Relaxed structures from a DFT study of B on Hf's site in HfO2 (P21/c); B relaxed off the site, like an interstitial beside a vacancy

They can include metastable forms, forms that only their symmetry keeps from distorting, and reference structures, such as a clean host or a free molecule. Many lattices were held, and may come from another functional.

A supercell with the defect (1 B, 23 Hf and 48 O atoms, charge -1), relaxed in r2SCAN:
72
Lattice="5.95 -5.1583 -5.2013 5.95 5.1583 -5.2013 9.3195 0 5.1823" pbc="T T T"
O 11.055 1.425 -7.756
O 11.584 -1.432 -7.633
O 13.627 0.946 -7.273
O 8.368 0.817 -6.946
Hf 10.162 -0.209 -6.756
Hf 15.312 -0.233 -6.653
Hf 7.23 -2.841 -6.276
Hf 7.227 2.412 -6.278
O 14.062 -1.678 -6.053
O 8.954 -1.745 -5.956
O 8.992 3.426 -6.017
O 15.89 1.249 -5.334
O 10.765 1.27 -5.244
O 6.115 3.82 -5.223
O 6.223 -1.274 -5.081
O 16.361 -1.253 -5.073
O 11.305 -1.23 -5.083
O 13.161 1.607 -4.554
O 8.035 -3.549 -4.343
O 7.972 1.803 -4.338
Hf 14.802 2.801 -4.162
Hf 14.808 -2.382 -4.125
Hf 9.777 -2.307 -4.142
Hf 9.701 2.801 -4.146
Hf 6.828 0.213 -3.707
Hf 11.935 0.236 -3.688
Hf 17.017 0.229 -3.656
O 8.603 4.553 -3.495
B 7.981 -4.537 -3.403
O 13.635 -0.889 -3.414
O 18.68 -0.872 -3.403
O 8.571 -0.85 -3.429
O 10.376 -3.8 -2.728
O 5.277 1.28 -2.74
O 10.367 1.349 -2.714
O 15.42 1.341 -2.741
O 15.923 -1.365 -2.489
O 5.823 -1.308 -2.507
O 10.872 -1.305 -2.504
O 10.797 3.84 -2.494
O 12.711 0.924 -1.857
O 12.663 -4.28 -1.835
O 2.496 0.851 -1.801
O 7.587 0.874 -1.811
Hf 4.207 -0.223 -1.552
Hf 9.282 -0.209 -1.537
Hf 14.391 -0.231 -1.521
Hf 6.354 -2.801 -1.135
Hf 11.526 -2.782 -1.094
Hf 6.387 2.362 -1.131
Hf 11.517 2.358 -1.073
O 8.108 -1.713 -0.843
O 13.173 -1.656 -0.802
O 13.107 3.54 -0.785
O 14.921 -3.797 -0.262
O 15.027 1.212 -0.129
O 4.847 1.254 -0.128
O 9.934 1.252 -0.136
O 5.352 -1.265 0.089
O 10.411 -1.252 0.078
O 12.225 -3.448 0.792
O 7.157 1.703 0.781
O 12.269 1.696 0.767
Hf 14.01 -2.456 1.081
Hf 14 2.863 1.067
Hf 5.988 0.228 1.505
Hf 11.108 0.198 1.486
O 7.649 -0.924 1.796
O 12.803 -0.899 1.779
O 9.529 1.304 2.428
O 10.01 -1.323 2.642
Hf 8.462 -0.217 3.701

A supercell with the defect (1 B, 47 Hf and 96 O atoms, charge -1), relaxed in r2SCAN:
144
Lattice="-4.2297 10.3166 -5.1886 -4.2297 -10.3166 -5.1886 -6.8102 0 10.3962" pbc="T T T"
O -8.764 -1.435 -7.611
O -6.724 0.943 -7.245
O -6.83 -4.286 -6.981
Hf -10.167 -0.199 -6.747
Hf -8.029 -2.791 -6.289
Hf -8.05 2.358 -6.308
O -6.29 -1.678 -6.02
O -6.29 3.432 -6.011
O -4.57 -8.946 -5.418
O -4.482 -3.906 -5.299
O -4.455 1.232 -5.295
O -4.465 6.364 -5.291
O -9.566 1.243 -5.238
O -9.062 -1.25 -5.051
O -7.2 1.602 -4.51
O -7.26 -3.435 -4.376
O -7.25 6.865 -4.374
Hf -5.5 -7.601 -4.093
Hf -5.556 -2.372 -4.094
Hf -10.631 -2.347 -4.109
Hf -5.558 2.78 -4.127
Hf -5.501 8.017 -4.1
Hf -8.407 -4.948 -3.669
Hf -3.347 -4.945 -3.673
Hf -8.439 0.209 -3.671
Hf -8.425 5.382 -3.674
Hf -3.348 5.374 -3.677
Hf -3.317 0.216 -3.635
O -6.7 -6.025 -3.396
O -6.725 -0.881 -3.386
O -11.792 -0.843 -3.388
O -6.748 4.239 -3.392
O -9.991 -3.826 -2.691
O -4.908 -3.821 -2.702
O -9.996 1.333 -2.679
O -4.918 1.325 -2.71
O -4.913 6.431 -2.72
O -5.057 -8.874 -2.556
O -4.371 -6.445 -2.484
O -9.504 -1.321 -2.46
O -4.423 -1.327 -2.477
O -9.511 3.826 -2.473
O -4.412 3.822 -2.495
O -7.692 -4.292 -1.775
O -2.592 -4.284 -1.79
O -12.783 0.866 -1.77
O -7.674 0.894 -1.808
O -2.617 0.864 -1.78
O -7.692 6.013 -1.785
Hf -5.976 -5.381 -1.525
Hf -11.076 -0.201 -1.498
Hf -5.972 -0.214 -1.511
Hf -5.967 4.943 -1.521
Hf -8.867 -2.789 -1.069
Hf -3.761 -2.79 -1.055
Hf -8.852 2.368 -1.075
Hf -3.763 2.371 -1.072
Hf -8.846 7.53 -1.072
O -7.149 -6.869 -0.79
O -12.223 -1.727 -0.8
O -7.165 -1.706 -0.794
O -2.137 -1.657 -0.786
O -7.151 3.448 -0.792
O -2.087 3.477 -0.807
O -7.156 8.609 -0.787
O -10.458 -3.871 -0.081
O -5.347 -3.918 -0.098
O -10.419 1.266 -0.091
O -5.348 1.258 -0.109
O -10.424 6.412 -0.096
O -5.34 6.412 -0.11
O -9.936 -6.382 0.124
O -4.829 -6.431 0.101
O -9.935 -1.236 0.138
O -4.871 -1.25 0.12
O -9.918 3.925 0.129
O -4.849 3.919 0.112
O -8.13 -8.58 0.822
O -8.135 -3.445 0.821
O -8.123 1.724 0.821
O -3.055 1.736 0.819
O -8.124 6.894 0.829
O -13.241 -3.362 0.879
O -13.172 1.614 0.88
Hf -6.41 -7.527 1.089
Hf -6.412 -2.37 1.089
Hf -11.517 -2.349 1.078
Hf -11.44 2.849 1.098
Hf -6.401 2.807 1.087
Hf -9.302 -4.941 1.537
Hf -9.286 0.23 1.528
Hf -4.207 0.222 1.521
Hf -9.282 5.407 1.551
O -12.604 -0.603 1.726
O -7.587 -6.023 1.815
O -7.593 -0.867 1.8
O -2.521 -0.847 1.782
B -13.231 0.624 1.821
O -12.658 4.295 1.802
O -7.575 4.312 1.798
O -10.851 -3.814 2.497
O -5.772 -3.839 2.494
O -5.796 1.333 2.486
O -10.833 1.362 2.51
O -10.865 6.508 2.506
O -10.369 -6.504 2.733
O -10.412 -1.325 2.738
O -5.29 -1.339 2.706
O -10.348 3.849 2.72
O -5.271 3.831 2.71
O -10.334 9.003 2.677
O -8.558 -4.31 3.427
O -8.564 0.844 3.429
O -3.511 0.84 3.421
O -8.565 6.012 3.444
Hf -11.945 -5.382 3.702
Hf -6.844 -5.383 3.692
Hf -6.832 -0.214 3.682
Hf -11.934 4.944 3.701
Hf -6.843 4.963 3.682
Hf -11.853 -0.238 3.775
Hf -9.773 -7.99 4.136
Hf -9.716 -2.813 4.136
Hf -9.705 2.377 4.132
Hf -4.627 2.361 4.11
Hf -9.765 7.579 4.144
O -8.02 -6.889 4.443
O -8.015 -1.717 4.39
O -7.988 3.428 4.381
O -6.196 1.259 5.079
O -10.867 8.98 5.196
O -10.772 -6.405 5.326
O -10.779 -1.264 5.34
O -5.707 -1.242 5.292
O -10.793 3.877 5.318
O -8.979 -3.441 6.009
O -8.977 1.728 6.021
Hf -7.264 -2.353 6.282
Hf -7.256 2.797 6.284
Hf -5.058 0.215 6.705
O -8.429 -0.866 7.01
O -8.418 4.32 6.971
O -6.605 1.323 7.656
Hf -7.666 -0.21 8.932

A supercell with the defect (1 B, 23 Hf and 48 O atoms, charge -1), relaxed in HSE06:
72
Lattice="5.9533 -5.1465 -5.1997 5.9533 5.1465 -5.1997 9.3196 0 5.1751" pbc="T T T"
O 11.066 1.428 -7.745
O 11.577 -1.428 -7.623
O 13.645 0.962 -7.275
O 8.379 0.83 -6.95
Hf 10.164 -0.203 -6.751
Hf 15.318 -0.226 -6.648
Hf 7.235 -2.828 -6.268
Hf 7.233 2.412 -6.269
O 14.063 -1.66 -6.039
O 8.991 3.434 -5.999
O 8.953 -1.726 -5.938
O 15.904 1.253 -5.332
O 10.778 1.275 -5.237
O 6.108 3.809 -5.222
O 6.221 -1.269 -5.072
O 11.304 -1.221 -5.077
O 16.359 -1.245 -5.069
O 13.173 1.599 -4.56
O 8.052 -3.544 -4.346
O 7.984 1.795 -4.344
Hf 4.693 -2.446 -4.096
Hf 14.811 -2.371 -4.124
Hf 9.781 -2.295 -4.137
Hf 9.708 2.799 -4.145
Hf 6.834 0.218 -3.699
Hf 11.942 0.242 -3.682
Hf 17.024 0.234 -3.653
O 8.608 4.547 -3.478
B 7.997 -4.518 -3.396
O 8.569 -0.852 -3.412
O 13.633 -0.891 -3.4
O 18.679 -0.875 -3.391
O 10.387 -3.787 -2.725
O 5.286 1.279 -2.735
O 10.379 1.349 -2.71
O 15.432 1.341 -2.741
O 15.921 -1.354 -2.486
O 5.819 -1.297 -2.501
O 10.87 -1.295 -2.5
O 10.794 3.836 -2.489
O 12.722 0.938 -1.865
O 12.673 -4.254 -1.844
O 2.504 0.865 -1.807
O 7.597 0.889 -1.819
Hf 4.207 -0.216 -1.55
Hf 9.284 -0.202 -1.535
Hf 14.394 -0.225 -1.521
Hf 6.356 -2.787 -1.129
Hf 11.532 -2.769 -1.09
Hf 6.39 2.362 -1.126
Hf 11.522 2.358 -1.07
O 8.103 -1.692 -0.827
O 13.171 -1.637 -0.789
O 13.101 3.549 -0.771
O 14.93 -3.781 -0.267
O 15.041 1.212 -0.13
O 4.857 1.259 -0.125
O 9.944 1.256 -0.134
O 5.347 -1.257 0.093
O 10.407 -1.246 0.08
O 12.236 -3.446 0.781
O 7.165 1.695 0.772
O 12.279 1.686 0.756
Hf 8.852 -2.347 1.039
Hf 13.998 2.86 1.064
Hf 5.991 0.234 1.509
Hf 11.11 0.202 1.489
O 7.643 -0.926 1.809
O 12.799 -0.902 1.79
O 9.538 1.306 2.427
O 10.004 -1.313 2.641
Hf 8.459 -0.212 3.698

A supercell with the defect (1 B, 23 Hf and 48 O atoms, charge -1), relaxed in PBEsol:
72
Lattice="5.9388 -5.1564 -5.1834 5.9388 5.1564 -5.1834 9.2859 0 5.1461" pbc="T T T"
O 11.03 1.429 -7.724
O 11.569 -1.423 -7.612
O 13.591 0.937 -7.236
O 8.348 0.809 -6.904
Hf 10.146 -0.209 -6.73
Hf 15.284 -0.233 -6.635
Hf 7.208 2.41 -6.252
Hf 7.213 -2.84 -6.25
O 14.037 -1.686 -6.047
O 8.978 3.417 -6.007
O 8.94 -1.748 -5.946
O 15.843 1.25 -5.31
O 10.737 1.273 -5.221
O 6.112 3.827 -5.2
O 6.217 -1.264 -5.069
O 11.284 -1.222 -5.076
O 16.331 -1.247 -5.07
O 13.122 1.63 -4.525
O 8.013 -3.526 -4.323
O 7.948 1.819 -4.31
Hf 4.687 -2.441 -4.083
Hf 14.776 -2.368 -4.12
Hf 9.757 -2.298 -4.129
Hf 9.682 2.81 -4.133
Hf 6.81 0.225 -3.691
Hf 11.9 0.246 -3.676
Hf 16.967 0.24 -3.652
O 8.591 4.56 -3.494
B 7.966 -4.525 -3.387
O 13.608 -0.866 -3.423
O 18.636 -0.854 -3.417
O 8.556 -0.83 -3.43
O 10.339 -3.793 -2.712
O 5.26 1.288 -2.719
O 10.335 1.355 -2.7
O 15.373 1.35 -2.73
O 15.886 -1.36 -2.501
O 5.814 -1.304 -2.506
O 10.85 -1.303 -2.507
O 10.777 3.841 -2.5
O 12.618 -4.291 -1.819
O 2.486 0.842 -1.779
O 7.562 0.865 -1.792
O 12.669 0.91 -1.84
Hf 4.202 -0.223 -1.545
Hf 9.264 -0.209 -1.536
Hf 14.358 -0.232 -1.526
Hf 6.333 -2.798 -1.128
Hf 11.487 -2.782 -1.094
Hf 6.365 2.362 -1.126
Hf 11.48 2.357 -1.076
O 8.092 -1.722 -0.858
O 13.143 -1.667 -0.823
O 13.079 3.529 -0.807
O 14.875 -3.794 -0.264
O 14.976 1.218 -0.132
O 4.828 1.257 -0.12
O 9.9 1.254 -0.132
O 5.341 -1.256 0.079
O 10.387 -1.245 0.063
O 12.182 -3.424 0.794
O 7.126 1.727 0.79
O 12.227 1.715 0.768
Hf 8.831 -2.343 1.029
Hf 13.962 2.869 1.048
Hf 5.962 0.239 1.496
Hf 11.069 0.211 1.471
O 12.77 -0.879 1.745
O 7.633 -0.898 1.769
O 9.494 1.312 2.419
O 9.982 -1.318 2.616
Hf 8.438 -0.214 3.677
